Computed properties of In4BAsSb4 (R3m)

In4BAsSb4 was built from In4GaAsSb4 (R3m; itself made from InSb by substitution) by replacing Ga by B.

We optimised the atoms and lattice with plane-wave PBE in VASP, keeping the symmetry. For comparison we relaxed it with the machine-learned potential PET-OMAD-S.

Computing times, on virtual CPUs of a shared server
Method | k-points | Work | Runs | Total CPU time
PBE (VASP) | 8×8×8 | 3 cells of 10 atoms, relaxed | 14 | 3 h
TPSS (VASP) | 8×8×8 | 3 cells of 10 atoms, fixed geometry | 12 | 9.6 h
PET-OMAD-S | n/a | 3 cells of 10 atoms, relaxed, some with phonons and elastic constants | 200 | 2 min
This crystal was computed as one of a series. A total includes any relaxation, mostly from another method's geometry, and further runs for band edges, spin states, other properties or references, whose cells and meshes can differ.

The crystal is trigonal (R3m). Its primitive cell in JSON:
{"lattice_angstrom": [[-4.4463, 0.0, 0.0], [-2.2232, 3.8506, 0.0], [2.2232, -1.2835, -18.3641]], "species": ["B", "As", "In", "In", "In", "In", "Sb", "Sb", "Sb", "Sb"], "fractional": [[0.1987, 0.1987, 0.5961], [0.3502, 0.3502, 0.0505], [0.0011, 0.0011, 0.0034], [0.5957, 0.5957, 0.7871], [0.8035, 0.8035, 0.4106], [0.3985, 0.3985, 0.1956], [0.9492, 0.9492, 0.8477], [0.5438, 0.5438, 0.6313], [0.1572, 0.1572, 0.4715], [0.7521, 0.7521, 0.2562]]}

B has 4 Sb at 2.29 to 2.65 Å.

Formation energy (eV/atom): PBE gives 0.124, PET-OMAD-S gives 0.151
Volume per atom (Å³): PBE gives 31.44, PET-OMAD-S gives 29.81
Bulk modulus (GPa): PET-OMAD-S gives 49

It has no band gap in PBE.

At 0 K, PET-OMAD-S finds no imaginary vibration in a supercell of 40 atoms. In PBE it is unstable against its elements.